Crystal record: Ca2Ti2As2OH2 (I4/mmm)

Ca2Ti2As2OH2 was built from Ca2Ti2As2OF2 (I4/mmm) by replacing F by H.

Method
The geometry is from r2SCAN (VASP, 520 eV cutoff) under symmetry constraints. Values from PBEsol (Quantum ESPRESSO) and the machine-learned potential SevenNet-l3i5 follow a separate relaxation.

Computing times, on virtual CPUs of a shared Intel Xeon server
Method | k-points | One run
r2SCAN (VASP) | 8×8×8 | not given
r2SCAN (GPAW) | 8×8×8 | 43 min on 8 CPUs
PBEsol (Quantum ESPRESSO) | 8×8×8 | not given
MS1 (VASP) | 8×8×8 | not given
SevenNet-l3i5 | n/a | under 1 s on 1 CPU
PBEsol+DMFT (w2dynamics) | 10×10×10 | not given
One run is the wall time to compute the 9-atom cell from scratch, at fixed geometry with those k-points, plus any analysis of its bands, orbitals and charges, which differs between methods. DMFT's k-points and times are for primitive cells, which can have fewer atoms, and one run covers its bands and all the iterations of its loop.

The density of states is a broadened average over interpolated bands, and can be 20% or more from the value at the Fermi level itself.

Properties
Method | Formation energy (eV/atom) | Volume per atom (Å³) | Bulk modulus (GPa) | Density of states at E_F (states/eV per atom)
r2SCAN | −1.441 | 15.69 | n/a | 0.34
PBEsol | −1.345 | 14.86 | n/a | 0.36
SevenNet-l3i5 | −1.268 | 15.49 | 79 | n/a

It has no band gap in r2SCAN, and the states at the Fermi level are mainly Ti d. Dynamical mean-field theory (PBEsol+DMFT in w2dynamics; U = 4.6 eV and J = 0.57 eV on Ti d; a static U of 2 eV on As p and 8 eV on O p) describes the paramagnet at 600 K. Such results depend on U and J, and some true Mott insulators stay metals. The paramagnet is a Fermi liquid. It has a mass enhancement of 1.3 and no large unscreened d moment.

Stability
At 0 K, SevenNet-l3i5 finds it unstable, with imaginary vibration in a supercell of 36 atoms (down to 72i cm⁻¹).

Structure
The crystal is tetragonal (I4/mmm). Its primitive cell in JSON:
{"lattice_angstrom": [[0.0, -3.9917, 0.0], [-3.9917, 0.0, 0.0], [1.9959, -1.9959, -8.8596]], "species": ["O", "H", "H", "Ca", "Ca", "Ti", "Ti", "As", "As"], "fractional": [[0.0, 0.0, 0.0], [0.75, 0.75, 0.5], [0.25, 0.25, 0.5], [0.1841, 0.8159, 0.6319], [0.8159, 0.1841, 0.3681], [0.5, 0.0, 0.0], [0.0, 0.5, 0.0], [0.3976, 0.6024, 0.2049], [0.6024, 0.3976, 0.7951]]}